Computed properties of WNb2C3 (Amm2)

This crystal was built from WMo2C3 (Amm2; itself made from MoC by substitution) by replacing Mo by Nb.

How was it computed?
r2SCAN: meta-GGA DFT (our DFT code), gave the structure
PBEsol: plane-wave DFT (our DFT code), relaxed for itself

Computing times, on virtual CPUs of a shared AMD EPYC server
Method | k-points | One run
r2SCAN (our DFT code) | 13×13×13 | 2 min on 1 CPU
PBEsol (our DFT code) | 13×13×13 | 62 s on 1 CPU
mBEEF (VASP) | 13×13×13 | not given
r2SCAN+rVV10 (VASP) | 13×13×13 | not given
HSE12s (our DFT code) | 11×11×11 | 59 s on 8 CPUs
HSE06 (our DFT code) | 11×11×11 | 55 s on 8 CPUs
One run is the wall time to compute the 6-atom cell from scratch, at fixed geometry with those k-points, plus any analysis of its bands, orbitals and charges, which differs between methods.

The formation energy's elemental references include diamond-cubic C. The plasma energy is the unscreened one, from the bands' slopes on the Fermi surface, which was sampled on a fine grid of its own, and not on the k-mesh. It is not the plasmon's energy, which is shifted by transitions between bands. Among metals that have been measured, Drude fits to optical data mostly come within 10% of such values for simple and noble metals. They are up to about 40% lower for transition metals and their compounds, and lower still for strongly correlated ones. The mean over directions is a root mean square. Spin-orbit coupling can matter with W: in tests on metals with 5d elements, it lowered the plasma energy by 5% typically and 17% at most. The resistivity is only the part that phonons cause in a perfect, ordered crystal, by the Boltzmann equation with harmonic phonons and no thermal expansion. In tests, half of 74 compounds measured 1.1 to 2 times r2SCAN's value, or 1.2 to 2.1 times PBEsol's, in part from their defects. A quarter measured more, carbides often several times as much, and a few about a third less than was computed. Spin-orbit coupling is left out, and can matter with W: in tests with Ta, W, Re, Ir and Pt, leaving it out put the resistivity 4 to 36% low. With a mean free path under about 3 nm a real metal's resistivity begins to saturate. That is left out, and may be why PBEsol puts titanium's and vanadium's about 25% high. Vanadium's is 60% high in r2SCAN, which makes its coupling too strong. The mean over directions is the inverse of the mean conductivity, and is near a polycrystal's value.

Where are the atoms?
The crystal is orthorhombic (Amm2). Its primitive cell in POSCAR format:
WNb2C3
1.0
-2.8567 0 0
0 2.9977 0
0 -1.4988 -7.8332
C Nb W
3 2 1
Direct
0.5 0.44 0.8801
0.5 0.1107 0.2213
0.5 0.782 0.5639
0 0.9972 0.9945
0 0.6692 0.3385
0 0.3342 0.6684

What is known of its stability?
At 0 K, r2SCAN finds no imaginary vibration in a supercell of 750 atoms.

What does the calculation predict?
Property | r2SCAN | PBEsol
Formation energy (eV/atom) | −0.228 | −0.204
Volume per atom (Å³) | 11.18 | 10.97
Resistivity from phonons at 300 K (mean over directions), in μΩ cm | 62.9 | 44.2
Drude plasma energy (mean over directions), in eV | 4.09 | 4.38

It has no band gap in r2SCAN, and the states at the Fermi level are mainly Nb d and W d. It has none in HSE12s or HSE06 either.